Relaxed structures: LiH

One point defect at a time was put into LiH: H vacancy; Li vacancy. The perfect cell has 54 atoms. Its lattice was held, and the atoms relaxed.

A neutral H vacancy in LiH (Fm-3m), 54-atom cell, spin-polarized, relaxed in PBEsol:
{"group": "Fm-3m", "cell": {"a": 11.94}, "sites": [["H", "24e", 0, 0, 0.1664], ["H", "32f", 0.1664, 0.1664, 0.1664], ["H", "48i", 0, 0.1665, 0.3335], ["Li", "4a", 0, 0, 0], ["Li", "24e", 0, 0, 0.3289], ["Li", "32f", 0.1662, 0.1662, 0.3338], ["Li", "48h", 0, 0.1668, 0.1668]]}

A neutral Li vacancy in LiH (Fm-3m), 54-atom cell, spin-polarized, relaxed in PBEsol:
{"group": "Fm-3m", "cell": {"a": 11.94}, "sites": [["H", "4b", 0, 0, 0.5], ["H", "24e", 0, 0, 0.1771], ["H", "32f", 0.1667, 0.1667, 0.1667], ["H", "48i", 0, 0.1667, 0.3333], ["Li", "24e", 0, 0, 0.3328], ["Li", "32f", 0.1664, 0.1664, 0.3336], ["Li", "48h", 0, 0.1636, 0.1636]]}
